Relaxed structures: As

In pure As, a fraction x of the As atoms was replaced by P. Every composition used one cell of 8 atoms, and the atoms and the lattice relaxed.

As3P (R-3m), relaxed in r2SCAN+D3(BJ) (VASP):
{"group": "R-3m", "cell": {"a": 7.361, "c": 10.484}, "sites": [["As", "18h", 0.0074, 0.5037, 0.7705], ["P", "6c", 0, 0, 0.2151]]}

As3P (R-3m), relaxed in rev-vdW-DF2 (VASP):
{"group": "R-3m", "cell": {"a": 7.485, "c": 10.322}, "sites": [["As", "18h", 0.0086, 0.5043, 0.7695], ["P", "6c", 0, 0, 0.2195]]}

As3P (R-3m), relaxed in LDA (CP2K):
{"group": "R-3m", "cell": {"a": 7.385, "c": 9.838}, "sites": [["As", "18h", 0.0082, 0.5041, 0.7673], ["P", "6c", 0, 0, 0.2226]]}

AsP (R3m), relaxed in r2SCAN+D3(BJ) (VASP):
{"group": "R3m", "cell": {"a": 3.621, "c": 9.903}, "sites": [["As", "3a", 0, 0, 0.7725], ["P", "3a", 0, 0, 0.2275]]}

AsP (R3m), relaxed in rev-vdW-DF2 (VASP):
{"group": "R3m", "cell": {"a": 3.669, "c": 9.929}, "sites": [["As", "3a", 0, 0, 0.2285], ["P", "3a", 0, 0, 0.7715]]}

AsP (R3m), relaxed in LDA (GPAW):
{"group": "R3m", "cell": {"a": 3.62, "c": 9.483}, "sites": [["As", "3a", 0, 0, 0.2311], ["P", "3a", 0, 0, 0.7689]]}

AsP (R3m), relaxed in r2SCAN+rVV10 (VASP):
{"group": "R3m", "cell": {"a": 3.632, "c": 10.019}, "sites": [["As", "3a", 0, 0, 0.2269], ["P", "3a", 0, 0, 0.7731]]}

AsP3 (R-3m), relaxed in r2SCAN+D3(BJ) (VASP):
{"group": "R-3m", "cell": {"a": 7.068, "c": 9.762}, "sites": [["As", "6c", 0, 0, 0.2377], ["P", "18h", 0.0107, 0.5054, 0.2225]]}

AsP3 (R-3m), relaxed in rev-vdW-DF2 (VASP):
{"group": "R-3m", "cell": {"a": 7.157, "c": 9.826}, "sites": [["As", "6c", 0, 0, 0.2372], ["P", "18h", 0.0116, 0.5058, 0.2237]]}

AsP3 (R-3m), relaxed in LDA (CP2K):
{"group": "R-3m", "cell": {"a": 7.067, "c": 9.316}, "sites": [["As", "6c", 0, 0, 0.2383], ["P", "18h", 0.0109, 0.5054, 0.2274]]}

P (R-3m), relaxed in LDA (GPAW):
{"group": "R-3m", "cell": {"a": 3.437, "c": 8.734}, "sites": [["P", "6c", 0, 0, 0.2336]]}
